Relaxed structures: BaSrTi2O6

In BaSrTi2O6, one O atom in 18 (site 1 of 4) was replaced by N or F. All runs used one cell of 30 atoms, in which the atoms and the lattice relaxed.

BaSrTi2O6 (Amm2), relaxed in PBEsol (VASP):
{"group": "Amm2", "cell": {"a": 3.928, "b": 7.867, "c": 7.971}, "sites": [["Ba", "2b", 0.5, 0, 0.9611], ["O", "2a", 0, 0, 0.2209], ["O", "2a", 0, 0, 0.7161], ["O", "4d", 0, 0.2442, 0.4704], ["O", "4e", 0.5, 0.2483, 0.219], ["Sr", "2b", 0.5, 0, 0.4548], ["Ti", "4d", 0, 0.2491, 0.7042]]}

N substituting for O (site 1 of 4) in BaSrTi2O6 (Amm2), 1 in 18, spin-polarized, relaxed in PBEsol (VASP):
30
Lattice="3.9165 -3.947 -4.0264 -3.9165 3.947 -4.0264 3.912 7.8895 0" pbc="T T T"
Ti 0.003 1.981 -6.432
Ti 3.909 5.908 -6.432
N 0 0 -6.282
O 1.936 1.895 -6.265
O 3.881 3.9 -6.3
O 0.031 3.989 -6.3
O 1.976 5.994 -6.265
Sr 1.965 -0.001 -4.365
Ba -1.96 3.947 -4.37
Ba 5.872 3.942 -4.37
Sr 1.947 7.891 -4.365
O 3.919 -1.876 -4.271
O 3.925 1.922 -4.252
Ba 1.956 3.945 -4.349
O -0.013 5.967 -4.252
O -0.007 9.766 -4.271
O -0.01 1.968 -4.23
O 3.922 5.921 -4.23
Ti 0.005 1.987 -2.392
Ti 3.911 1.966 -2.402
Ti 0.001 5.923 -2.402
Ti 3.907 5.902 -2.392
O 0 0 -2.289
O -1.979 2.01 -2.254
O 1.962 1.993 -2.265
O 1.95 5.896 -2.265
O 5.891 5.88 -2.254
O 0.001 3.946 -2.25
O 3.911 3.944 -2.25
Sr 1.956 3.945 -0.395

F substituting for O (site 1 of 4) in BaSrTi2O6 (Amm2), 1 in 18, relaxed in PBEsol (VASP):
30
Lattice="3.9328 -3.9863 -3.9383 -3.9328 3.9863 -3.9383 3.9306 7.9705 0" pbc="T T T"
O 1.946 1.967 -6.178
Ti -0.001 2.165 -6.214
O 0.004 4.004 -6.227
O 3.927 3.966 -6.227
Ti 3.932 5.805 -6.214
O 1.984 6.004 -6.178
F 0 0 -6.14
O 3.932 -1.973 -4.206
Sr 1.968 0.021 -4.221
O -0.007 1.95 -4.234
O 3.936 1.964 -4.217
Ba -1.973 3.995 -4.221
Ba 1.965 3.985 -4.208
Ba 5.904 3.976 -4.221
O -0.006 6.007 -4.217
O 3.937 6.021 -4.234
Sr 1.963 7.95 -4.221
O -0.001 9.944 -4.206
O 0 0 -2.286
Ti -0.004 1.971 -2.274
O 1.966 1.993 -2.252
O 1.964 5.978 -2.252
Ti 3.935 5.999 -2.274
O 1.986 -2.001 -2.249
Ti 3.932 2.066 -2.236
O -0.002 3.973 -2.213
O 3.932 3.998 -2.213
Ti -0.002 5.905 -2.236
O 1.945 9.972 -2.249
Sr 1.965 3.985 -0.321
